Relaxed structures: In3PAs2

Films of In3PAs2 with (100) faces were cut to different thicknesses. Each has the bulk's composition, and bare surfaces. Indices refer to the conventional cell of the ordered crystal (C2). On the cubic axes of the simpler crystal in which P and As aren't told apart, (100) is of the type {110}. The in-plane lattice was held at the bulk's, and all atoms relaxed.

The (100) surface of In3PAs2 (C2), 6.3 Å film, relaxed in LDA (GPAW):
12
Lattice="5.9423 0 0 0 8.4213 0 0 0 17.3044" pbc="T T F"
As 4.014 2.113 6.253
P 3.979 6.323 6.365
In 2.705 4.246 6.905
In 2.705 8.401 6.905
In 5.156 2.113 8.652
As 0.768 4.228 8.652
In 5.128 6.323 8.652
As 0.768 8.418 8.652
In 2.705 4.246 10.4
In 2.705 8.401 10.4
P 3.979 6.323 10.939
As 4.014 2.113 11.052

The (100) surface of In3PAs2 (C2), 12.6 Å film, relaxed in LDA (GPAW):
24
Lattice="5.9423 0 0 0 8.4213 0 0 0 23.6121" pbc="T T F"
As 4.046 2.112 6.212
P 4.042 6.329 6.364
In 2.822 4.251 7.001
In 2.808 8.401 7
In 5.337 2.119 8.499
In 5.269 6.322 8.577
As 0.88 4.241 8.692
As 0.876 8.411 8.701
As 3.881 2.132 10.687
P 3.868 6.309 10.718
In 2.373 4.259 10.849
In 2.425 8.393 10.826
In 5.396 2.156 12.786
In 5.344 6.29 12.763
P 0.897 4.24 12.894
As 0.909 8.417 12.925
As 3.847 2.137 14.911
As 3.851 6.308 14.92
In 2.297 4.226 15.036
In 2.366 0.009 15.113
In 5.78 2.148 16.612
In 5.793 6.298 16.611
P 1.071 4.219 17.248
As 1.075 0.016 17.4

The (100) surface of In3PAs2 (C2), 18.9 Å film, relaxed in LDA (GPAW):
36
Lattice="5.9423 0 0 0 8.4213 0 0 0 29.9198" pbc="T T F"
As 4.088 2.117 6.219
P 4.08 6.327 6.368
In 2.852 4.252 6.995
In 2.845 8.402 6.982
In 5.36 2.121 8.516
In 5.296 6.322 8.588
As 0.909 4.241 8.685
As 0.904 8.413 8.67
As 3.917 2.132 10.712
P 3.903 6.313 10.734
In 2.411 4.261 10.829
In 2.453 8.394 10.786
In 5.424 2.165 12.827
In 5.361 6.285 12.801
P 0.918 4.244 12.864
As 0.917 8.417 12.866
In 2.448 0.015 14.96
As 3.908 2.157 14.954
In 2.332 4.225 14.96
As 3.908 6.294 14.966
As 0.917 0.034 17.054
In 5.361 2.166 17.119
P 0.918 4.206 17.056
In 5.424 6.286 17.092
In 2.453 0.057 19.134
In 2.411 4.19 19.091
P 3.903 2.138 19.186
As 3.917 6.319 19.208
As 0.904 0.037 21.25
As 0.909 4.209 21.235
In 5.296 2.128 21.332
In 5.36 6.329 21.403
In 2.845 0.049 22.937
In 2.852 4.199 22.925
P 4.08 2.124 23.552
As 4.088 6.334 23.701
